BaPtAs2 (P2/m)

The starting structure is a calculated one from the Alexandria database (agm003189845).

r2SCAN: meta-GGA DFT (our DFT code), gave the structure
PBEsol: plane-wave DFT (our DFT code), relaxed for itself
PET-OMat-S: machine-learned potential, relaxed for itself
MS-PBEl: meta-GGA DFT (VASP), relaxed for itself

Computing times, on virtual CPUs of a shared Intel Xeon server
Method | k-points | One run
r2SCAN (our DFT code) | 8×9×7 | 2.4 min on 1 CPU
r2SCAN (VASP) | 8×9×7 | not given
PBEsol (our DFT code) | 8×9×7 | 96 s on 1 CPU
MS-PBEl (VASP) | 8×9×7 | not given
r2SCAN+SOC (our DFT code) | 8×9×7 | 2.5 min on 2 CPUs
HSE06 (our DFT code) | 7×7×6 | 80 s on 4 CPUs
HSE12s+SOC (our DFT code) | 7×7×6 | 3.7 min on 16 CPUs
PET-OMat-S | n/a | under 1 s on 1 CPU
One run is the wall time to compute the 4-atom cell from scratch, at fixed geometry with those k-points, plus any analysis of its bands, orbitals and charges, which differs between methods.

MS-PBEl is a meta-GGA “made simple”, meant for molecules on metals. The density of states is a broadened average over interpolated bands, and can be 20% or more from the value at the Fermi level itself.

Property | r2SCAN | PBEsol | PET-OMat-S | MS-PBEl
Formation energy (eV/atom) | −0.987 | −0.849 | −0.828 | −0.894
Volume per atom (Å³) | 25.49 | 24.54 | 26.26 | 25.68
Bulk modulus (GPa) | n/a | 63 | 55 | n/a
Density of states at E_F (states/eV per atom) | 0.11 | 0.13 | n/a | 0.13
Shear modulus (GPa) | n/a | 31 | 26 | n/a
Debye temperature from elasticity (K) | n/a | 223 | 206 | n/a
Highest phonon at Γ (cm⁻¹) | 221 | 228 | 213 | n/a

It has no band gap in r2SCAN. It has none in HSE06 or HSE12s+SOC either. Local-orbital vdW-DF2 in the program SIESTA disagrees on the volume per atom, giving 28.68 Å³.

A sample of this composition has been made, with a cell that fits Cmcm (Johrendt et al., 1996).

At 0 K, r2SCAN finds no imaginary vibration at the zone centre.

The crystal is monoclinic (P2/m). Its primitive cell in fractional coordinates:
a, b, c = 4.816, 4.071, 5.313 Å; α, β, γ = 90°, 101.82°, 90°
As 0.2543 0.5 0.6258
As 0.7457 0.5 0.3742
Ba 0 0 0
Pt 0.5 0 0.5